Relaxed structures: AlAsSe3

In AlAsSe3, every As atom was replaced by P, Sb or Bi. Each began in the structure of AlAsSe3, and the atoms and the lattice relaxed within its symmetry.

AlAsSe3 (C2/m), relaxed in HSE06+D3(BJ):
{"group": "C2/m", "cell": {"a": 16.918, "b": 3.479, "c": 9.625, "beta": 119.27}, "sites": [["Al", "4i", 0.1629, 0, 0.4077], ["As", "4i", 0.0524, 0.5, 0.743], ["Se", "4i", 0.0739, 0.5, 0.2042], ["Se", "4i", 0.141, 0, 0.9244], ["Se", "4i", 0.2011, 0.5, 0.6157]]}

AlPSe3 (C2/m), relaxed in HSE06+D3(BJ):
{"group": "C2/m", "cell": {"a": 16.698, "b": 3.42, "c": 9.644, "beta": 119.25}, "sites": [["Al", "4i", 0.1628, 0, 0.4121], ["P", "4i", 0.0502, 0.5, 0.7488], ["Se", "4i", 0.0717, 0.5, 0.2047], ["Se", "4i", 0.1366, 0, 0.9173], ["Se", "4i", 0.2018, 0.5, 0.6189]]}

AlSbSe3 (C2/m), relaxed in r2SCAN+D3(BJ):
{"group": "C2/m", "cell": {"a": 17.657, "b": 3.61, "c": 10.149, "beta": 119.68}, "sites": [["Al", "4i", 0.1646, 0, 0.4015], ["Sb", "4i", 0.0539, 0.5, 0.7423], ["Se", "4i", 0.0795, 0.5, 0.2085], ["Se", "4i", 0.1444, 0, 0.9347], ["Se", "4i", 0.1989, 0.5, 0.6006]]}

AlSbSe3 (C2/m), relaxed in HSE06+D3(BJ):
{"group": "C2/m", "cell": {"a": 17.215, "b": 3.568, "c": 9.768, "beta": 119.25}, "sites": [["Al", "4i", 0.1635, 0, 0.3991], ["Sb", "4i", 0.0532, 0.5, 0.7385], ["Se", "4i", 0.0794, 0.5, 0.2011], ["Se", "4i", 0.1466, 0, 0.936], ["Se", "4i", 0.1971, 0.5, 0.604]]}

AlSbSe3 (C2/m), held on the lattice of AlAsSe3, relaxed in rVV10:
{"group": "C2/m", "cell": {"a": 17.007, "b": 3.59, "c": 10.154, "beta": 119.04}, "sites": [["Al", "4i", 0.1626, 0, 0.388], ["Sb", "4i", 0.0559, 0.5, 0.7438], ["Se", "4i", 0.082, 0.5, 0.1929], ["Se", "4i", 0.1543, 0, 0.9403], ["Se", "4i", 0.1869, 0.5, 0.587]]}

AlSbSe3 (C2/m), held on the lattice of AlAsSe3, relaxed in r2SCAN+D3(BJ):
{"group": "C2/m", "cell": {"a": 17.171, "b": 3.516, "c": 10.071, "beta": 119.74}, "sites": [["Al", "4i", 0.1635, 0, 0.3962], ["Sb", "4i", 0.0538, 0.5, 0.7417], ["Se", "4i", 0.0799, 0.5, 0.2], ["Se", "4i", 0.1496, 0, 0.937], ["Se", "4i", 0.1935, 0.5, 0.5956]]}

AlSbSe3 (C2/m), held on the lattice of AlAsSe3, relaxed in HSE06+D3(BJ):
{"group": "C2/m", "cell": {"a": 16.906, "b": 3.479, "c": 9.64, "beta": 119.24}, "sites": [["Al", "4i", 0.1629, 0, 0.3965], ["Sb", "4i", 0.0525, 0.5, 0.737], ["Se", "4i", 0.0797, 0.5, 0.1949], ["Se", "4i", 0.1501, 0, 0.9385], ["Se", "4i", 0.1947, 0.5, 0.6038]]}
